Relaxed structures: Cs3F2Br

Biaxial strain was applied to Cs3F2Br in the (10-10) plane. Positive strain is tensile. Indices refer to the conventional cell of the ordered crystal (P-3m1). The atoms and the rest of the lattice relaxed, so that the only stress is the imposed one.

Cs3F2Br (P-3m1), relaxed in PBEsol+D3 (SIESTA):
{"group": "P-3m1", "cell": {"a": 4.373, "c": 11.117}, "sites": [["Br", "1b", 0, 0, 0.5], ["Cs", "1a", 0, 0, 0], ["Cs", "2d", "1/3", "2/3", 0.286], ["F", "2d", "1/3", "2/3", 0.8569]]}

Cs3F2Br (P-3m1), -1.5% biaxial strain in the (10-10) plane, relaxed in r2SCAN (our DFT code):
{"group": "C2/m", "cell": {"a": 7.914, "b": 4.424, "c": 11.135, "beta": 90.54}, "sites": [["Br", "2c", 0, 0, 0.5], ["Cs", "2a", 0, 0, 0], ["Cs", "4i", 0.1695, 0.5, 0.2852], ["F", "4i", 0.1653, 0.5, 0.8574]]}

Cs3F2Br (P-3m1), -1.5% biaxial strain in the (10-10) plane, relaxed in PBEsol (our DFT code):
{"group": "C2/m", "cell": {"a": 7.812, "b": 4.368, "c": 11.024, "beta": 90.49}, "sites": [["Br", "2c", 0, 0, 0.5], ["Cs", "2a", 0, 0, 0], ["Cs", "4i", 0.1698, 0.5, 0.2874], ["F", "4i", 0.1652, 0.5, 0.8561]]}

Cs3F2Br (P-3m1), -1.5% biaxial strain in the (10-10) plane, relaxed in PBEsol+D3 (SIESTA):
{"group": "C2/m", "cell": {"a": 7.715, "b": 4.308, "c": 10.949, "beta": 90.71}, "sites": [["Br", "2c", 0, 0, 0.5], ["Cs", "2a", 0, 0, 0], ["Cs", "4i", 0.1692, 0.5, 0.285], ["F", "4i", 0.1654, 0.5, 0.8574]]}

Cs3F2Br (P-3m1), -3% biaxial strain in the (10-10) plane, relaxed in r2SCAN (our DFT code):
{"group": "C2/m", "cell": {"a": 8.053, "b": 4.356, "c": 10.965, "beta": 91.07}, "sites": [["Br", "2c", 0, 0, 0.5], ["Cs", "2a", 0, 0, 0], ["Cs", "4i", 0.1724, 0.5, 0.2844], ["F", "4i", 0.1638, 0.5, 0.8579]]}

Cs3F2Br (P-3m1), -3% biaxial strain in the (10-10) plane, relaxed in PBEsol (our DFT code):
{"group": "C2/m", "cell": {"a": 7.949, "b": 4.302, "c": 10.857, "beta": 90.98}, "sites": [["Br", "2c", 0, 0, 0.5], ["Cs", "2a", 0, 0, 0], ["Cs", "4i", 0.1728, 0.5, 0.2865], ["F", "4i", 0.1637, 0.5, 0.8566]]}

Cs3F2Br (P-3m1), -3% biaxial strain in the (10-10) plane, relaxed in PBEsol+D3 (SIESTA):
{"group": "C2/m", "cell": {"a": 7.855, "b": 4.242, "c": 10.783, "beta": 91.31}, "sites": [["Br", "2c", 0, 0, 0.5], ["Cs", "2a", 0, 0, 0], ["Cs", "4i", 0.1721, 0.5, 0.2841], ["F", "4i", 0.1641, 0.5, 0.8578]]}

Cs3F2Br (P-3m1), -4.5% biaxial strain in the (10-10) plane, relaxed in r2SCAN (our DFT code):
{"group": "C2/m", "cell": {"a": 8.201, "b": 4.289, "c": 10.797, "beta": 91.55}, "sites": [["Br", "2c", 0, 0, 0.5], ["Cs", "2a", 0, 0, 0], ["Cs", "4i", 0.1754, 0.5, 0.2837], ["F", "4i", 0.1625, 0.5, 0.8583]]}

Cs3F2Br (P-3m1), -4.5% biaxial strain in the (10-10) plane, relaxed in PBEsol (our DFT code):
{"group": "C2/m", "cell": {"a": 8.096, "b": 4.235, "c": 10.689, "beta": 91.39}, "sites": [["Br", "2c", 0, 0, 0.5], ["Cs", "2a", 0, 0, 0], ["Cs", "4i", 0.1761, 0.5, 0.2858], ["F", "4i", 0.1622, 0.5, 0.857]]}

Cs3F2Br (P-3m1), -4.5% biaxial strain in the (10-10) plane, relaxed in PBEsol+D3 (SIESTA):
{"group": "C2/m", "cell": {"a": 8.003, "b": 4.177, "c": 10.617, "beta": 91.93}, "sites": [["Br", "2c", 0, 0, 0.5], ["Cs", "2a", 0, 0, 0], ["Cs", "4i", 0.1746, 0.5, 0.2834], ["F", "4i", 0.1629, 0.5, 0.8582]]}

Cs3F2Br (P-3m1), -4.5% biaxial strain in the (10-10) plane, other dimensions held, relaxed in r2SCAN (our DFT code):
{"group": "C2/m", "cell": {"a": 7.779, "b": 4.289, "c": 10.795, "beta": 90.0}, "sites": [["Br", "2c", 0, 0, 0.5], ["Cs", "2a", 0, 0, 0], ["Cs", "4i", 0.1699, 0.5, 0.2833], ["F", "4i", 0.1651, 0.5, 0.8583]]}

Cs3F2Br (P-3m1), -4.5% biaxial strain in the (10-10) plane, other dimensions held, relaxed in PBEsol (our DFT code):
{"group": "C2/m", "cell": {"a": 7.681, "b": 4.235, "c": 10.688, "beta": 90.0}, "sites": [["Br", "2c", 0, 0, 0.5], ["Cs", "2a", 0, 0, 0], ["Cs", "4i", 0.1702, 0.5, 0.2851], ["F", "4i", 0.1649, 0.5, 0.8571]]}

Cs3F2Br (P-3m1), -4.5% biaxial strain in the (10-10) plane, other dimensions held, relaxed in PBEsol+D3 (SIESTA):
{"group": "C2/m", "cell": {"a": 7.575, "b": 4.177, "c": 10.615, "beta": 90.0}, "sites": [["Br", "2c", 0, 0, 0.5], ["Cs", "2a", 0, 0, 0], ["Cs", "4i", 0.1691, 0.5, 0.2831], ["F", "4i", 0.1653, 0.5, 0.8581]]}
